Relaxed structures: CaZn3Ga

In CaZn3Ga, one Ga atom in 5 was replaced by Li, Sn or Hg. All runs used one cell of 25 atoms, in which the atoms and the lattice relaxed.

CaZn3Ga (I4mm), relaxed in PBEsol:
{"group": "I4mm", "cell": {"a": 4.139, "c": 10.661}, "sites": [["Ca", "2a", 0, 0, 0], ["Ga", "2a", 0, 0, 0.6149], ["Zn", "2a", 0, 0, 0.3848], ["Zn", "4b", 0, 0.5, 0.2509]]}

Li substituting for Ga in CaZn3Ga (I4mm), 1 in 5, relaxed in r2SCAN:
{"group": "I4", "cell": {"a": 9.34, "c": 10.729}, "sites": [["Ca", "2a", 0, 0, 0.0048], ["Ca", "8c", 0.0995, 0.3045, 0.4972], ["Ga", "8c", 0.1081, 0.3022, 0.1175], ["Li", "2a", 0, 0, 0.6081], ["Zn", "2a", 0, 0, 0.3736], ["Zn", "4b", 0, 0.5, 0.2521], ["Zn", "8c", 0.0959, 0.8068, 0.7541], ["Zn", "8c", 0.0986, 0.7938, 0.2494], ["Zn", "8c", 0.0999, 0.2987, 0.8861]]}

Li substituting for Ga in CaZn3Ga (I4mm), 1 in 5, relaxed in PBEsol:
{"group": "I4", "cell": {"a": 9.229, "c": 10.754}, "sites": [["Ca", "2a", 0, 0, 0.0052], ["Ca", "8c", 0.0998, 0.3044, 0.4968], ["Ga", "8c", 0.109, 0.3029, 0.1164], ["Li", "2a", 0, 0, 0.607], ["Zn", "2a", 0, 0, 0.3764], ["Zn", "4b", 0, 0.5, 0.2523], ["Zn", "8c", 0.095, 0.8076, 0.7543], ["Zn", "8c", 0.0978, 0.7941, 0.2489], ["Zn", "8c", 0.1007, 0.2993, 0.8872]]}

Sn substituting for Ga in CaZn3Ga (I4mm), 1 in 5, relaxed in r2SCAN:
{"group": "I4", "cell": {"a": 9.407, "c": 10.763}, "sites": [["Ca", "2a", 0, 0, 0.994], ["Ca", "8c", 0.1013, 0.3013, 0.5001], ["Ga", "8c", 0.0942, 0.2981, 0.1127], ["Sn", "2a", 0, 0, 0.6255], ["Zn", "2a", 0, 0, 0.3776], ["Zn", "4b", 0, 0.5, 0.2488], ["Zn", "8c", 0.1008, 0.3027, 0.8838], ["Zn", "8c", 0.1029, 0.8003, 0.2489], ["Zn", "8c", 0.1089, 0.7819, 0.7577]]}

Sn substituting for Ga in CaZn3Ga (I4mm), 1 in 5, relaxed in PBEsol:
{"group": "I4", "cell": {"a": 9.324, "c": 10.724}, "sites": [["Ca", "2a", 0, 0, 0.9931], ["Ca", "8c", 0.1011, 0.3013, 0.5002], ["Ga", "8c", 0.0943, 0.2976, 0.1117], ["Sn", "2a", 0, 0, 0.6254], ["Zn", "2a", 0, 0, 0.3792], ["Zn", "4b", 0, 0.5, 0.2487], ["Zn", "8c", 0.1009, 0.303, 0.8838], ["Zn", "8c", 0.1024, 0.8008, 0.2494], ["Zn", "8c", 0.109, 0.7817, 0.7579]]}

Hg substituting for Ga in CaZn3Ga (I4mm), 1 in 5, relaxed in r2SCAN:
{"group": "I4", "cell": {"a": 9.382, "c": 10.775}, "sites": [["Ca", "2a", 0, 0, 0.9949], ["Ca", "8c", 0.099, 0.3006, 0.5006], ["Ga", "8c", 0.0959, 0.2984, 0.1126], ["Hg", "2a", 0, 0, 0.6225], ["Zn", "2a", 0, 0, 0.3786], ["Zn", "4b", 0, 0.5, 0.2493], ["Zn", "8c", 0.1003, 0.3011, 0.8836], ["Zn", "8c", 0.1021, 0.7998, 0.2491], ["Zn", "8c", 0.1072, 0.7851, 0.7573]]}

Hg substituting for Ga in CaZn3Ga (I4mm), 1 in 5, relaxed in PBEsol:
{"group": "I4", "cell": {"a": 9.282, "c": 10.778}, "sites": [["Ca", "2a", 0, 0, 0.9956], ["Ca", "8c", 0.0994, 0.3006, 0.5001], ["Ga", "8c", 0.0971, 0.2988, 0.112], ["Hg", "2a", 0, 0, 0.6197], ["Zn", "2a", 0, 0, 0.3788], ["Zn", "4b", 0, 0.5, 0.2496], ["Zn", "8c", 0.1007, 0.3017, 0.8847], ["Zn", "8c", 0.1016, 0.7993, 0.2489], ["Zn", "8c", 0.106, 0.7869, 0.7578]]}
